Relaxed structures: Ta2WMoS8

In Ta2WMoS8, every W atom was replaced by Ti, V or Re. Each began in the structure of Ta2WMoS8, and the atoms and the lattice relaxed within its symmetry.

Ta2WMoS8 (Pmm2), relaxed in r2SCAN+D3(BJ) (VASP):
{"group": "Pmm2", "cell": {"a": 3.246, "b": 12.28, "c": 5.627}, "sites": [["Mo", "1b", 0, 0.5, 0.8325], ["S", "2g", 0, 0.1284, 0.8331], ["S", "2g", 0, 0.3755, 0.1679], ["S", "2h", 0.5, 0.1283, 0.3331], ["S", "2h", 0.5, 0.3753, 0.6661], ["Ta", "1a", 0, 0, 0.166], ["Ta", "1c", 0.5, 0, 0.666], ["W", "1d", 0.5, 0.5, 0.3351]]}

Ta2WMoS8 (Pmm2), relaxed in LDA (SIESTA):
{"group": "Pmm2", "cell": {"a": 3.201, "b": 11.869, "c": 5.545}, "sites": [["Mo", "1b", 0, 0.5, 0.832], ["S", "2g", 0, 0.1331, 0.8336], ["S", "2g", 0, 0.3704, 0.167], ["S", "2h", 0.5, 0.1331, 0.3337], ["S", "2h", 0.5, 0.3701, 0.6658], ["Ta", "1a", 0, 0, 0.1669], ["Ta", "1c", 0.5, 0, 0.6669], ["W", "1d", 0.5, 0.5, 0.3342]]}

Ta2TiMoS8 (Pmm2), relaxed in PBE+D3(BJ) (VASP):
{"group": "Pmm2", "cell": {"a": 3.25, "b": 11.886, "c": 5.683}, "sites": [["Mo", "1b", 0, 0.5, 0.8351], ["S", "2g", 0, 0.1332, 0.832], ["S", "2g", 0, 0.3721, 0.1665], ["S", "2h", 0.5, 0.1326, 0.3324], ["S", "2h", 0.5, 0.3725, 0.6722], ["Ta", "1a", 0, 0, 0.1634], ["Ta", "1c", 0.5, 0, 0.6654], ["Ti", "1d", 0.5, 0.5, 0.3298]]}

Ta2TiMoS8 (Pmm2), relaxed in LDA (SIESTA):
{"group": "Pmm2", "cell": {"a": 3.229, "b": 11.688, "c": 5.633}, "sites": [["Mo", "1b", 0, 0.5, 0.8346], ["S", "2g", 0, 0.1342, 0.8332], ["S", "2g", 0, 0.3701, 0.1654], ["S", "2h", 0.5, 0.1337, 0.3336], ["S", "2h", 0.5, 0.3708, 0.6703], ["Ta", "1a", 0, 0, 0.1655], ["Ta", "1c", 0.5, 0, 0.6666], ["Ti", "1d", 0.5, 0.5, 0.3284]]}

Ta2VMoS8 (Pmm2), relaxed in PBE+D3(BJ) (VASP):
{"group": "Pmm2", "cell": {"a": 3.227, "b": 11.879, "c": 5.601}, "sites": [["Mo", "1b", 0, 0.5, 0.8347], ["S", "2g", 0, 0.1341, 0.8329], ["S", "2g", 0, 0.3761, 0.1736], ["S", "2h", 0.5, 0.1339, 0.3329], ["S", "2h", 0.5, 0.374, 0.6613], ["Ta", "1a", 0, 0, 0.1658], ["Ta", "1c", 0.5, 0, 0.666], ["V", "1d", 0.5, 0.5, 0.3321]]}

Ta2VMoS8 (Pmm2), relaxed in LDA (SIESTA):
{"group": "Pmm2", "cell": {"a": 3.202, "b": 11.7, "c": 5.556}, "sites": [["Mo", "1b", 0, 0.5, 0.8358], ["S", "2g", 0, 0.1351, 0.8311], ["S", "2g", 0, 0.3743, 0.1755], ["S", "2h", 0.5, 0.1349, 0.331], ["S", "2h", 0.5, 0.372, 0.6628], ["Ta", "1a", 0, 0, 0.164], ["Ta", "1c", 0.5, 0, 0.6642], ["V", "1d", 0.5, 0.5, 0.3351]]}

Ta2ReMoS8 (Pmm2), relaxed in PBE+D3(BJ) (VASP):
{"group": "Pmm2", "cell": {"a": 3.246, "b": 11.786, "c": 5.581}, "sites": [["Mo", "1b", 0, 0.5, 0.83], ["Re", "1d", 0.5, 0.5, 0.3382], ["S", "2g", 0, 0.1348, 0.8317], ["S", "2g", 0, 0.3728, 0.1714], ["S", "2h", 0.5, 0.1345, 0.3318], ["S", "2h", 0.5, 0.3695, 0.6657], ["Ta", "1a", 0, 0, 0.1649], ["Ta", "1c", 0.5, 0, 0.6659]]}

Ta2ReMoS8 (Pmm2), relaxed in LDA (SIESTA):
{"group": "Pmm2", "cell": {"a": 3.21, "b": 11.633, "c": 5.531}, "sites": [["Mo", "1b", 0, 0.5, 0.8289], ["Re", "1d", 0.5, 0.5, 0.3385], ["S", "2g", 0, 0.1358, 0.8324], ["S", "2g", 0, 0.3704, 0.1706], ["S", "2h", 0.5, 0.1356, 0.3323], ["S", "2h", 0.5, 0.3671, 0.665], ["Ta", "1a", 0, 0, 0.1659], ["Ta", "1c", 0.5, 0, 0.6662]]}
